GdPtHgZn (F-43m)

GdPtHgZn was modelled from GdPtHgCd (F-43m; itself made from GdAu2Cd by substitution) by replacing Cd by Zn.

VASP relaxed the cell in PBE, with PBE PAW potentials (Zn, Gd, Pt, Hg), a 500 eV cutoff, Gaussian smearing of 0.1 eV. That geometry also served for r2SCAN (our DFT code). A copy was also relaxed with PBEsol+U (our DFT code; an effective U of 6 eV on Gd f (orthogonalised atomic orbitals)) and the machine-learned potential PET-OMat-S.

Computing times, on virtual CPUs of a shared Intel Xeon (Granite Rapids) server
Method | k-points | One run
PBE (VASP) | 9×9×9 | not given
PBEsol+U (our DFT code) | 9×9×9 | 76 s on 1 CPU
r2SCAN (our DFT code) | 9×9×9 | 2.4 min on 1 CPU
PET-OMat-S | n/a | under 1 s on 1 CPU
One run is the wall time to compute the 4-atom cell from scratch, at fixed geometry with those k-points, plus any analysis of its bands, orbitals and charges, which differs between methods.

A machine-learned potential finds that this structure, once disturbed, distorts and gains at least 76 meV per atom. The density of states is a broadened average over interpolated bands, and can be 20% or more from the value at the Fermi level itself. PBE: Without U the 4f levels lie too near the Fermi level. PBEsol+U: An open 4f shell can settle in one of several states, which need not be the lowest. r2SCAN: Without U the 4f levels lie too near the Fermi level. The Fermi velocity is from interpolated bands, which at times puts it 10 to 20% too low. The spins were started parallel, and another order may lie lower.

Property | PBE | PBEsol+U | PET-OMat-S | r2SCAN
Formation energy (eV/atom) | −0.528 | n/a | −0.521 | n/a
Spin moment per atom (μB) | 1.78 | 1.81 | n/a | 1.81
Volume per atom (Å³) | 20.53 | 19.44 | 20.59 | n/a
Density of states at E_F (states/eV per atom) | 0.57 | 0.53 | n/a | 0.52
Mean Fermi velocity (10⁵ m/s) | 6.9 | 7.3 | n/a | 7.5

It has no band gap in PBE.

At 0 K, PET-OMat-S finds it unstable against strain.

The crystal is cubic (F-43m). Its primitive cell in POSCAR format:
GdPtHgZn
1.0
0 0 -4.8792
0 4.2255 -2.4396
3.9839 1.4085 -2.4396
Zn Gd Pt Hg
1 1 1 1
Direct
0.5 0.5 0.5
0 0 0
0.75 0.75 0.75
0.25 0.25 0.25